Computed properties of Na6ZnGa2 (R-3m)

Na6ZnGa2 was built from Na6ZnSn2 (C2/m) by replacing Sn by Ga.

PBEsol: plane-wave DFT (GPAW), gave the structure
PET-MAD-S 1.6: machine-learned potential, relaxed for itself
LDA: plane-wave DFT (VASP), relaxed for itself

Computing times, on virtual CPUs of a shared server
Method | k-points | One run
PBEsol (GPAW) | 7×7×4 | 5.3 min on 4 CPUs
LDA (VASP) | 7×7×4 | not given
PET-MAD-S 1.6 | n/a | under 1 s on 1 CPU
One run is the wall time to compute the 9-atom cell from scratch, at fixed geometry with those k-points, plus any analysis of its bands, orbitals and charges, which differs between methods.

The cell's proportions changed by 28% as it relaxed. The density of states is a broadened average over interpolated bands, and can be 20% or more from the value at the Fermi level itself.

Formation energy (eV/atom): PBEsol gives 0.013, PET-MAD-S 1.6 gives −0.047, LDA gives −0.005
Volume per atom (Å³): PBEsol gives 26.13, PET-MAD-S 1.6 gives 26.17, LDA gives 24.15
Bulk modulus (GPa): PET-MAD-S 1.6 gives 21
Density of states at E_F (states/eV per atom): PBEsol gives 0.41, LDA gives 0.39
Shear modulus (GPa): PET-MAD-S 1.6 gives 9
Debye temperature from elasticity (K): PET-MAD-S 1.6 gives 213
Highest phonon at Γ (cm⁻¹): PET-MAD-S 1.6 gives 245

It has no band gap in PBEsol. Local-orbital PBE+D3(BJ) in the program CP2K has no result, as its relaxation didn't settle in 14 steps. r2SCAN in the program VASP has no result, as its relaxation didn't settle in 14 steps.

At 0 K, local-orbital PBE in the program SIESTA finds no imaginary vibration at the zone centre.

The crystal is trigonal (R-3m). Its primitive cell in POSCAR format:
Na6ZnGa2
1.0
4.5663 -2.6496 -0.4587
4.5663 2.6496 -0.4587
-2.0776 0 9.9277
Na Zn Ga
6 1 2
Direct
0.4236 0.4236 0.2708
0.19 0.19 0.5701
0.3033 0.3033 0.9099
0.81 0.81 0.4299
0.5764 0.5764 0.7292
0.6967 0.6967 0.0901
0 0 0
0.0838 0.0838 0.2514
0.9162 0.9162 0.7486